Relaxed structures: Ge3Si3N8

Biaxial strain was applied to Ge3Si3N8 in the (0001) plane. Positive strain is tensile. The atoms and the rest of the lattice relaxed, so that the only stress is the imposed one.

Ge3Si3N8 (P-6), -0.75% biaxial strain in the (0001) plane, relaxed in PBEsol (GPAW):
{"group": "P-6", "cell": {"a": 7.804, "c": 3.017}, "sites": [["Ge", "3j", 0.1667, 0.3983, 0], ["N", "1c", "1/3", "2/3", 0], ["N", "1f", "2/3", "1/3", 0.5], ["N", "3j", 0.3479, 0.31, 0], ["N", "3k", 0.0142, 0.31, 0.5], ["Si", "3k", 0.4136, 0.242, 0.5]]}

Ge3Si3N8 (P-6), -1.5% biaxial strain in the (0001) plane, relaxed in PBEsol (GPAW):
{"group": "P-6", "cell": {"a": 7.745, "c": 3.028}, "sites": [["Ge", "3j", 0.1648, 0.3976, 0], ["N", "1c", "1/3", "2/3", 0], ["N", "1f", "2/3", "1/3", 0.5], ["N", "3j", 0.3492, 0.3121, 0], ["N", "3k", 0.0135, 0.3072, 0.5], ["Si", "3k", 0.4134, 0.2437, 0.5]]}

Ge3Si3N8 (P-6), -2.25% biaxial strain in the (0001) plane, relaxed in PBEsol (GPAW):
{"group": "P-6", "cell": {"a": 7.686, "c": 3.039}, "sites": [["Ge", "3j", 0.1627, 0.3968, 0], ["N", "1c", "1/3", "2/3", 0], ["N", "1f", "2/3", "1/3", 0.5], ["N", "3j", 0.3508, 0.3145, 0], ["N", "3k", 0.0128, 0.3039, 0.5], ["Si", "3k", 0.4131, 0.2456, 0.5]]}

Ge3Si3N8 (P-6), -2.25% biaxial strain in the (0001) plane, other dimensions held, relaxed in PBEsol (GPAW):
{"group": "P-6", "cell": {"a": 7.686, "c": 3.007}, "sites": [["Ge", "3j", 0.1622, 0.3973, 0], ["N", "1c", "1/3", "2/3", 0], ["N", "1f", "2/3", "1/3", 0.5], ["N", "3j", 0.352, 0.3175, 0], ["N", "3k", 0.0112, 0.3018, 0.5], ["Si", "3k", 0.4138, 0.2468, 0.5]]}
